Relaxed structures: Ta2Co2Al

Biaxial strain was applied to Ta2Co2Al in the (001) plane. Positive strain is tensile. Indices refer to the conventional cell of the ordered crystal (P4/mbm). The atoms and the rest of the lattice relaxed, so that the only stress is the imposed one.

Ta2Co2Al (P4/mbm), relaxed in PBEsol (VASP):
{"group": "P4/mbm", "cell": {"a": 6.787, "c": 3.054}, "sites": [["Al", "2b", 0, 0, 0.5], ["Co", "4h", 0.1283, 0.3717, 0.5], ["Ta", "4g", 0.1715, 0.6715, 0]]}

Ta2Co2Al (P4/mbm), relaxed in MS-B86bl (VASP):
{"group": "P4/mbm", "cell": {"a": 6.838, "c": 3.037}, "sites": [["Al", "2b", 0, 0, 0.5], ["Co", "4h", 0.1283, 0.3717, 0.5], ["Ta", "4g", 0.1711, 0.6711, 0]]}

Ta2Co2Al (P4/mbm), relaxed in LDA (SIESTA):
{"group": "P4/mbm", "cell": {"a": 6.73, "c": 3.026}, "sites": [["Al", "2b", 0, 0, 0.5], ["Co", "4h", 0.1283, 0.3717, 0.5], ["Ta", "4g", 0.1716, 0.6716, 0]]}

Ta2Co2Al (P4/mbm), -1.5% biaxial strain in the (001) plane, relaxed in r2SCAN (VASP):
{"group": "P4/mbm", "cell": {"a": 6.72, "c": 3.111}, "sites": [["Al", "2b", 0, 0, 0.5], ["Co", "4h", 0.1292, 0.3708, 0.5], ["Ta", "4g", 0.1724, 0.6724, 0]]}

Ta2Co2Al (P4/mbm), -1.5% biaxial strain in the (001) plane, relaxed in PBEsol (VASP):
{"group": "P4/mbm", "cell": {"a": 6.685, "c": 3.108}, "sites": [["Al", "2b", 0, 0, 0.5], ["Co", "4h", 0.1289, 0.3711, 0.5], ["Ta", "4g", 0.1722, 0.6722, 0]]}

Ta2Co2Al (P4/mbm), -1.5% biaxial strain in the (001) plane, relaxed in MS-B86bl (VASP):
{"group": "P4/mbm", "cell": {"a": 6.735, "c": 3.093}, "sites": [["Al", "2b", 0, 0, 0.5], ["Co", "4h", 0.1288, 0.3712, 0.5], ["Ta", "4g", 0.1717, 0.6717, 0]]}

Ta2Co2Al (P4/mbm), -1.5% biaxial strain in the (001) plane, relaxed in LDA (SIESTA):
{"group": "P4/mbm", "cell": {"a": 6.629, "c": 3.079}, "sites": [["Al", "2b", 0, 0, 0.5], ["Co", "4h", 0.1288, 0.3712, 0.5], ["Ta", "4g", 0.1723, 0.6723, 0]]}

Ta2Co2Al (P4/mbm), +1.5% biaxial strain in the (001) plane, relaxed in r2SCAN (VASP):
{"group": "P4/mbm", "cell": {"a": 6.925, "c": 3.008}, "sites": [["Al", "2b", 0, 0, 0.5], ["Co", "4h", 0.1281, 0.3719, 0.5], ["Ta", "4g", 0.1712, 0.6712, 0]]}

Ta2Co2Al (P4/mbm), +1.5% biaxial strain in the (001) plane, relaxed in PBEsol (VASP):
{"group": "P4/mbm", "cell": {"a": 6.889, "c": 3.002}, "sites": [["Al", "2b", 0, 0, 0.5], ["Co", "4h", 0.1278, 0.3722, 0.5], ["Ta", "4g", 0.171, 0.671, 0]]}

Ta2Co2Al (P4/mbm), +1.5% biaxial strain in the (001) plane, relaxed in MS-B86bl (VASP):
{"group": "P4/mbm", "cell": {"a": 6.94, "c": 2.987}, "sites": [["Al", "2b", 0, 0, 0.5], ["Co", "4h", 0.1279, 0.3721, 0.5], ["Ta", "4g", 0.1705, 0.6705, 0]]}

Ta2Co2Al (P4/mbm), +1.5% biaxial strain in the (001) plane, relaxed in LDA (SIESTA):
{"group": "P4/mbm", "cell": {"a": 6.831, "c": 2.976}, "sites": [["Al", "2b", 0, 0, 0.5], ["Co", "4h", 0.1278, 0.3722, 0.5], ["Ta", "4g", 0.1708, 0.6708, 0]]}

Ta2Co2Al (P4/mbm), +3% biaxial strain in the (001) plane, relaxed in r2SCAN (VASP):
{"group": "P4/mbm", "cell": {"a": 7.027, "c": 2.965}, "sites": [["Al", "2b", 0, 0, 0.5], ["Co", "4h", 0.1277, 0.3723, 0.5], ["Ta", "4g", 0.1705, 0.6705, 0]]}

Ta2Co2Al (P4/mbm), +3% biaxial strain in the (001) plane, relaxed in PBEsol (VASP):
{"group": "P4/mbm", "cell": {"a": 6.991, "c": 2.956}, "sites": [["Al", "2b", 0, 0, 0.5], ["Co", "4h", 0.1275, 0.3725, 0.5], ["Ta", "4g", 0.1702, 0.6702, 0]]}

Ta2Co2Al (P4/mbm), +3% biaxial strain in the (001) plane, relaxed in MS-B86bl (VASP):
{"group": "P4/mbm", "cell": {"a": 7.043, "c": 2.943}, "sites": [["Al", "2b", 0, 0, 0.5], ["Co", "4h", 0.1275, 0.3725, 0.5], ["Ta", "4g", 0.1695, 0.6695, 0]]}

Ta2Co2Al (P4/mbm), +3% biaxial strain in the (001) plane, relaxed in LDA (SIESTA):
{"group": "P4/mbm", "cell": {"a": 6.932, "c": 2.927}, "sites": [["Al", "2b", 0, 0, 0.5], ["Co", "4h", 0.1275, 0.3725, 0.5], ["Ta", "4g", 0.17, 0.67, 0]]}

Ta2Co2Al (P4/mbm), +3% biaxial strain in the (001) plane, other dimensions held, relaxed in r2SCAN (VASP):
{"group": "P4/mbm", "cell": {"a": 7.027, "c": 3.058}, "sites": [["Al", "2b", 0, 0, 0.5], ["Co", "4h", 0.1283, 0.3717, 0.5], ["Ta", "4g", 0.17, 0.67, 0]]}

Ta2Co2Al (P4/mbm), +3% biaxial strain in the (001) plane, other dimensions held, relaxed in PBEsol (VASP):
{"group": "P4/mbm", "cell": {"a": 6.991, "c": 3.054}, "sites": [["Al", "2b", 0, 0, 0.5], ["Co", "4h", 0.128, 0.372, 0.5], ["Ta", "4g", 0.1697, 0.6697, 0]]}

Ta2Co2Al (P4/mbm), +3% biaxial strain in the (001) plane, other dimensions held, relaxed in MS-B86bl (VASP):
{"group": "P4/mbm", "cell": {"a": 7.043, "c": 3.037}, "sites": [["Al", "2b", 0, 0, 0.5], ["Co", "4h", 0.1279, 0.3721, 0.5], ["Ta", "4g", 0.1694, 0.6694, 0]]}

Ta2Co2Al (P4/mbm), +3% biaxial strain in the (001) plane, other dimensions held, relaxed in LDA (SIESTA):
{"group": "P4/mbm", "cell": {"a": 6.932, "c": 3.026}, "sites": [["Al", "2b", 0, 0, 0.5], ["Co", "4h", 0.1279, 0.3721, 0.5], ["Ta", "4g", 0.1696, 0.6696, 0]]}
